Relaxed structures: NbMo3N4

Biaxial strain was applied to NbMo3N4 in the (0001) plane. Positive strain is tensile. The atoms and the rest of the lattice relaxed, so that the only stress is the imposed one.

NbMo3N4 (P-6m2), unstable to distortion according to a learned potential, relaxed in PBE (VASP):
{"group": "P-6m2", "cell": {"a": 2.879, "c": 22.897}, "sites": [["Mo", "2g", 0, 0, 0.0618], ["Mo", "2g", 0, 0, 0.1856], ["Mo", "2g", 0, 0, 0.4381], ["N", "1e", "2/3", "1/3", 0], ["N", "1f", "2/3", "1/3", 0.5], ["N", "2h", "1/3", "2/3", 0.1237], ["N", "2h", "1/3", "2/3", 0.376], ["N", "2i", "2/3", "1/3", 0.2476], ["Nb", "2g", 0, 0, 0.3119]]}

NbMo3N4 (P-6m2), -0.5% biaxial strain in the (0001) plane, relaxed in PBE (VASP):
{"group": "P-6m2", "cell": {"a": 2.865, "c": 22.958}, "sites": [["Mo", "2g", 0, 0, 0.0618], ["Mo", "2g", 0, 0, 0.1856], ["Mo", "2g", 0, 0, 0.4381], ["N", "1e", "2/3", "1/3", 0], ["N", "1f", "2/3", "1/3", 0.5], ["N", "2h", "1/3", "2/3", 0.1237], ["N", "2h", "1/3", "2/3", 0.376], ["N", "2i", "2/3", "1/3", 0.2475], ["Nb", "2g", 0, 0, 0.3119]]}

NbMo3N4 (P-6m2), +0.5% biaxial strain in the (0001) plane, relaxed in PBE (VASP):
{"group": "P-6m2", "cell": {"a": 2.894, "c": 22.837}, "sites": [["Mo", "2g", 0, 0, 0.0618], ["Mo", "2g", 0, 0, 0.1855], ["Mo", "2g", 0, 0, 0.4381], ["N", "1e", "2/3", "1/3", 0], ["N", "1f", "2/3", "1/3", 0.5], ["N", "2h", "1/3", "2/3", 0.1237], ["N", "2h", "1/3", "2/3", 0.376], ["N", "2i", "2/3", "1/3", 0.2475], ["Nb", "2g", 0, 0, 0.3119]]}

NbMo3N4 (P-6m2), +1% biaxial strain in the (0001) plane, relaxed in PBE (VASP):
{"group": "P-6m2", "cell": {"a": 2.908, "c": 22.777}, "sites": [["Mo", "2g", 0, 0, 0.0618], ["Mo", "2g", 0, 0, 0.1854], ["Mo", "2g", 0, 0, 0.4382], ["N", "1e", "2/3", "1/3", 0], ["N", "1f", "2/3", "1/3", 0.5], ["N", "2h", "1/3", "2/3", 0.1237], ["N", "2h", "1/3", "2/3", 0.376], ["N", "2i", "2/3", "1/3", 0.2476], ["Nb", "2g", 0, 0, 0.3119]]}

NbMo3N4 (P-6m2), +1% biaxial strain in the (0001) plane, other dimensions held, relaxed in PBE (VASP):
{"group": "P-6m2", "cell": {"a": 2.908, "c": 22.897}, "sites": [["Mo", "2g", 0, 0, 0.0618], ["Mo", "2g", 0, 0, 0.1855], ["Mo", "2g", 0, 0, 0.4382], ["N", "1e", "2/3", "1/3", 0], ["N", "1f", "2/3", "1/3", 0.5], ["N", "2h", "1/3", "2/3", 0.1237], ["N", "2h", "1/3", "2/3", 0.376], ["N", "2i", "2/3", "1/3", 0.2476], ["Nb", "2g", 0, 0, 0.3119]]}
